Crystal record: MoNAs (Cmc21)

This crystal was modelled from MoPAs (Cmc21; itself made from WP2 by substitution) by replacing P by N.

Structure relaxed by r2SCAN in our DFT code. Relaxed separately: the hybrid HSE06 (our DFT code), PBEsol (our DFT code) and the machine-learned potential PET-MAD-S 1.6.

Computing times, on virtual CPUs of a shared AMD EPYC server
Method | k-points | One run
r2SCAN (our DFT code) | 12×12×7 | 76 s on 1 CPU
PBEsol (our DFT code) | 12×12×7 | 49 s on 1 CPU
r2SCAN+rVV10 (our DFT code) | 12×12×7 | 40 s on 1 CPU
HSE06 (our DFT code) | 11×11×7 | 42 s on 8 CPUs
HISS (our DFT code) | 11×11×7 | 44 s on 8 CPUs
PET-MAD-S 1.6 | n/a | 1.2 s on 1 CPU
PBEsol+DMFT (w2dynamics) | 12×8×12 | not given
One run is the wall time to compute the 6-atom cell from scratch, at fixed geometry with those k-points, plus any analysis of its bands, orbitals and charges, which differs between methods. DMFT's k-points and times are for primitive cells, which can have fewer atoms, and one run covers its bands and all the iterations of its loop.

HSE06 tends to make a metal's bands too wide and its moments too large, so a GGA is often nearer to measurement. The density of states is a broadened average over interpolated bands, and can be 20% or more from the value at the Fermi level itself.

Orthorhombic, Cmc21 (No. 36), with a = 3.048 Å, b = 10.399 Å, c = 4.757 Å
N 4a (0, 0.0627, 0.880)
As 4a (0, 0.1868, 0.176)
Mo 4a (0, 0.4271, 0.027)

At 0 K, r2SCAN finds no imaginary vibration at the zone centre.

Property | r2SCAN | HSE06 | PBEsol | PET-MAD-S 1.6
Formation energy (eV/atom) | −0.087 | −0.036 | −0.167 | −0.134
Volume per atom (Å³) | 12.57 | 12.32 | 12.28 | 12.44
Bulk modulus (GPa) | n/a | n/a | 229 | 217
Density of states at E_F (states/eV per atom) | 0.23 | 0.06 | 0.34 | n/a
Shear modulus (GPa) | n/a | n/a | 124 | 137
Debye temperature from elasticity (K) | n/a | n/a | 555 | 582
Highest phonon at Γ (cm⁻¹) | 660 | n/a | 627 | 620

It has no band gap in r2SCAN, and the states at the Fermi level are mainly Mo d. It has none in HSE06 either. Local-orbital LDA in the program SIESTA disagrees on the formation energy, giving −0.439 eV/atom. Dynamical mean-field theory (PBEsol+DMFT in w2dynamics; U = 3.7 eV and J = 0.53 eV on Mo d; a static U of 2 eV on As p and 6 eV on N p) describes the paramagnet at 600 K. Such results depend on U and J, and some true Mott insulators stay metals. The paramagnet is a Fermi liquid. It has a mass enhancement of 1.1 and no large unscreened d moment.